Cubic Ni2MnIn from first principles

This crystal was modelled from Ni2MnIn (Fm-3m) by rearranging the Mn and In atoms into a pattern of space group Pm-3m.

How was it computed?
The geometry is from PBE (VASP, 500 eV cutoff) under symmetry constraints. Values from the machine-learned potential SevenNet-0 follow a separate relaxation.

Computing times, on virtual CPUs of a shared server
Method | k-points | One run
PBE (VASP) | 5×5×5 | 3.9 min on 4 CPUs
SevenNet-0 | n/a | under 1 s on 1 CPU
One run is the wall time to compute the 16-atom cell from scratch, at fixed geometry with those k-points, plus any analysis of its bands, orbitals and charges, which differs between methods.

The formation energy's elemental references include antiferromagnetic fcc Mn. Bulk Ni2MnIn (Pm-3m order) was computed with parallel spins. At its relaxed geometry under PBE, the lower of two antiparallel starts ends about 20 meV per magnetic atom higher, and no other order was tried. The k-mesh alone can make changes of about 3% in the density of states, so its trend here is hardly resolved.

Where are the atoms?
{"space_group": "Pm-3m (No. 221)", "abc_angstrom": [6.067, 6.067, 6.067], "angles": [90, 90, 90], "sites": [["Mn", "3c", 0, 0.5, 0.5], ["In", "1a", 0, 0, 0], ["Ni", "8g", 0.2668, 0.2668, 0.2668], ["In", "3d", 0, 0, 0.5], ["Mn", "1b", 0.5, 0.5, 0.5]]}

What is known of its stability?
At 0 K, SevenNet-0 finds no imaginary vibration at the zone centre. In PBE another ordering, of space group Fm-3m, lies 16 meV/atom lower.

What does the calculation predict?
Method | Formation energy (eV/atom) | Spin moment per atom (μB) | Volume per atom (Å³) | Bulk modulus (GPa)
PBE | −0.080 | 1.03 | 13.96 | n/a
SevenNet-0 | −0.092 | n/a | 14.03 | 118

It has no band gap in PBE, and the states at the Fermi level are mainly Ni d and Mn d.

What has been measured?
A sample of this composition has been made, with a cell that fits Fm-3m (Priolkar et al., 2011).